Cubic PbSrCrBiSe6 from first principles

This crystal was modelled from BaSrCrBiO6 (F-43m) by replacing O by Se, then replacing Ba by Pb.

The geometry is from PBE (VASP, 500 eV cutoff) under symmetry constraints. Single-point runs followed with r2SCAN (VASP). Values from the machine-learned potential SevenNet-l3i5 follow a separate relaxation.

Computing times, on virtual CPUs of a shared server
Method | k-points | One run
PBE (VASP) | 5×5×5 | 4 min on 2 CPUs
r2SCAN (VASP) | 5×5×5 | 15 min on 2 CPUs
SevenNet-l3i5 | n/a | under 1 s on 1 CPU
One run is the wall time to compute the 10-atom cell from scratch, at fixed geometry with those k-points, plus any analysis of its bands, orbitals and charges, which differs between methods.

A machine-learned potential finds that this structure, once disturbed, distorts and gains at least 270 meV per atom. The density of states is a broadened average over interpolated bands, and can be 20% or more from the value at the Fermi level itself. The spins were started parallel, and another order may lie lower.

Method | Formation energy (eV/atom) | Spin moment per atom (μB) | Volume per atom (Å³) | Density of states at E_F (states/eV per atom)
PBE | −0.357 | 0.26 | 28.55 | 0.83
SevenNet-l3i5 | −0.421 | n/a | 28.63 | n/a
r2SCAN | n/a | 0.30 | n/a | 0.69

It has no band gap in PBE, and the states at the Fermi level are mainly Se p and Cr d.

At 0 K, SevenNet-l3i5 finds it unstable, with imaginary vibration at the zone centre (down to 96i cm⁻¹).

data_PbSrCrBiSe6
_symmetry_space_group_name_H-M 'F-43m'
_symmetry_Int_Tables_number 216
_cell_length_a 10.453
_cell_length_b 10.453
_cell_length_c 10.453
_cell_angle_alpha 90
_cell_angle_beta 90
_cell_angle_gamma 90
loop_
_atom_site_label
_atom_site_fract_x
_atom_site_fract_y
_atom_site_fract_z
Se1 0 0 0.2662
Cr1 0 0 0.5
Sr1 0.25 0.25 0.75
Pb1 0.25 0.25 0.25
Bi1 0 0 0